Zr2TiGaC (Cmcm)

This crystal was derived from Ti3GaC (Cmcm) by replacing 66.7% of the Ti by Zr in an ordered pattern.

How was it computed?
We optimised the atoms and lattice with plane-wave r2SCAN in our DFT code, keeping the symmetry. For comparison we relaxed it with the hybrid HSE06 (our DFT code) and PBEsol (our DFT code).

Computing times, on virtual CPUs of a shared AMD EPYC server
Method | k-points | One run
r2SCAN (our DFT code) | 10×10×4 | 1.7 min on 1 CPU
r2SCAN (VASP) | 10×10×4 | not given
PBEsol (our DFT code) | 10×10×4 | 69 s on 1 CPU
r2SCAN+D3(BJ)-ATM (our DFT code) | 10×10×4 | 72 s on 1 CPU
TM (VASP) | 10×10×4 | not given
HISS (our DFT code) | 10×10×4 | 73 s on 8 CPUs
HSE06 (our DFT code) | 10×10×4 | 76 s on 8 CPUs
One run is the wall time to compute the 10-atom cell from scratch, at fixed geometry with those k-points, plus any analysis of its bands, orbitals and charges, which differs between methods.

The formation energy's elemental references include diamond-cubic C. HSE06 tends to make a metal's bands too wide and its moments too large, so a GGA is often nearer to measurement. The density of states is a broadened average over interpolated bands, and can be 20% or more from the value at the Fermi level itself.

What does the calculation predict?
Method | Formation energy (eV/atom) | Volume per atom (Å³) | Density of states within 0.4 eV of E_F (states/eV per atom)
r2SCAN | −0.759 | 16.67 | 0.70
HSE06 | −0.747 | 16.56 | 0.54
PBEsol | −0.699 | 16.21 | 0.75

It has no band gap in r2SCAN, and the states at the Fermi level are mainly Zr d and Ti d. It has none in HISS or HSE06 either.

What is known of its stability?
At 0 K, PBEsol finds no imaginary vibration at the zone centre. Its r2SCAN energy of mixing from Ti3GaC and Zr3GaC in the Cmcm structure is +47 meV/atom.

Where are the atoms?
The crystal is orthorhombic (Cmcm). Its primitive cell in JSON:
{"lattice_angstrom": [[1.6688, -5.8285, 0.0], [1.6688, 5.8285, 0.0], [0.0, 0.0, 8.5713]], "species": ["C", "C", "Ti", "Ti", "Zr", "Zr", "Zr", "Zr", "Ga", "Ga"], "fractional": [[0.0, 0.0, 0.0], [0.0, 0.0, 0.5], [0.9512, 0.0488, 0.25], [0.0488, 0.9512, 0.75], [0.6268, 0.3732, 0.0515], [0.3732, 0.6268, 0.9485], [0.3732, 0.6268, 0.5515], [0.6268, 0.3732, 0.4485], [0.2668, 0.7332, 0.25], [0.7332, 0.2668, 0.75]]}